Trigonal Ca2PdAu3Cd2 from first principles

This crystal was modelled from Ca2PdAu3In2 (P3m1) by replacing In by Cd.

Method
r2SCAN: meta-GGA DFT (our DFT code), gave the structure
PBEsol: plane-wave DFT (our DFT code), relaxed for itself
HSEsol+SOC: hybrid DFT (our DFT code), relaxed for itself

Computing times, on virtual CPUs of a shared AMD EPYC server
Method | k-points | One run
r2SCAN (our DFT code) | 10×10×4 | 1.8 min on 1 CPU
PBEsol (our DFT code) | 10×10×4 | 58 s on 1 CPU
LAK (VASP) | 10×10×4 | not given
HSE06 (our DFT code) | 8×8×3 | 77 s on 6 CPUs
HSEsol+SOC (our DFT code) | 8×8×3 | 5.3 min on 16 CPUs
One run is the wall time to compute the 8-atom cell from scratch, at fixed geometry with those k-points, plus any analysis of its bands, orbitals and charges, which differs between methods.

HSEsol+SOC tends to make a metal's bands too wide and its moments too large, so a GGA is often nearer to measurement. HSEsol is HSE06's screened hybrid on PBEsol in place of PBE. The density of states is a broadened average over interpolated bands, and can be 20% or more from the value at the Fermi level itself.

Properties
Property | Method and value
Formation energy (eV/atom) | r2SCAN gives −0.635, PBEsol gives −0.574
Volume per atom (Å³) | r2SCAN gives 21.63, PBEsol gives 21.00, HSEsol+SOC gives 21.02
Bulk modulus (GPa) | r2SCAN gives 76, PBEsol gives 81
Density of states at E_F (states/eV per atom) | r2SCAN gives 0.36, PBEsol gives 0.38, HSEsol+SOC gives 0.38
Shear modulus (GPa) | r2SCAN gives 23, PBEsol gives 25

It has no band gap in r2SCAN. It has none in HSE06 or HSEsol+SOC either.

Stability
At 0 K, PBEsol finds no imaginary vibration at the zone centre.

Structure
The crystal is trigonal (P3m1). Its primitive cell in JSON:
{"lattice_angstrom": [[4.6949, 0.0, 0.0], [-2.3474, 4.0659, 0.0], [0.0, 0.0, 9.065]], "species": ["Ca", "Ca", "Pd", "Cd", "Cd", "Au", "Au", "Au"], "fractional": [[0.0, 0.0, 0.0015], [0.3333, 0.6667, 0.4968], [0.0, 0.0, 0.3318], [0.6667, 0.3333, 0.2624], [0.6667, 0.3333, 0.7472], [0.0, 0.0, 0.6509], [0.3333, 0.6667, 0.1646], [0.3333, 0.6667, 0.843]]}